Relaxed structures: Li2TaNbO6

One point defect at a time was put into Li2TaNbO6: Nb-on-Li antisite (site 1 of 2); Nb vacancy; Li interstitial. The perfect cell has 40 atoms. Its lattice was held, and the atoms relaxed.

A neutral Nb-on-Li antisite (site 1 of 2) in Li2TaNbO6 (R3), 40-atom cell, relaxed in PBEsol (VASP):
40
Lattice="-2.9663 -5.1378 4.5978 5.9326 0 4.5978 -2.9663 5.1378 4.5978" pbc="T T T"
O 1.587 -0.922 3.015
O 0.017 1.802 3.038
O -1.56 -0.876 3.273
Nb 0.19 -0.031 4.162
Nb 1.378 2.451 4.444
Nb 1.516 -2.411 4.483
O -1.41 -4.508 5.406
O 4.619 0.993 5.447
O 3.016 -1.834 5.516
O -3.142 -1.611 5.532
O -1.383 0.685 5.478
O -3.196 3.495 5.462
O 0.151 3.492 5.494
O 0.066 -1.621 5.631
O 1.35 0.796 5.629
Li -1.532 -2.633 6.151
Li 3.031 0.041 6.215
Li -1.493 2.603 6.164
Ta -0.025 -0.052 6.989
O 1.569 4.478 7.733
O -0.215 -3.528 7.758
O 3.112 -3.529 7.784
O -4.654 -0.909 7.758
O 3.126 1.536 7.796
O -0.183 1.646 7.832
O -2.912 1.995 7.769
O -1.393 -0.997 7.865
O 1.546 -0.697 7.91
Li -2.99 0.059 8.397
Li 1.498 2.594 8.371
Li 1.418 -2.63 8.45
Nb 2.915 0.012 9.174
O 0.054 -2.01 10.055
O -1.686 0.95 10.052
O 1.647 1.019 10.138
Li -0.013 -0.031 10.692
Ta -2.822 0.041 11.281
Ta 1.383 -2.526 11.364
Ta 1.462 2.579 11.434
Nb 0.004 -0.003 13.737

A neutral Li interstitial in Li2TaNbO6 (R3), 40-atom cell, spin-polarized, relaxed in PBEsol (VASP):
{"group": "R3", "cell": {"a": 10.276, "c": 13.793}, "sites": [["Li", "3a", 0, 0, 0.1614], ["Li", "3a", 0, 0, 0.3132], ["Li", "3a", 0, 0, 0.7609], ["Li", "9b", 0.0016, 0.4992, 0.2768], ["Li", "9b", 0.1659, 0.3336, 0.1085], ["Nb", "3a", 0, 0, 0.5028], ["Nb", "9b", 0.167, 0.3369, 0.8225], ["O", "9b", 0.0031, 0.687, 0.7324], ["O", "9b", 0.0031, 0.3116, 0.2328], ["O", "9b", 0.0046, 0.825, 0.2327], ["O", "9b", 0.0049, 0.1944, 0.7313], ["O", "9b", 0.0173, 0.8522, 0.896], ["O", "9b", 0.0182, 0.1602, 0.4036], ["O", "9b", 0.1646, 0.0236, 0.0662], ["O", "9b", 0.1725, 0.1492, 0.5697], ["Ta", "3a", 0, 0, 0.9769], ["Ta", "9b", 0.0069, 0.5032, 0.9936]]}
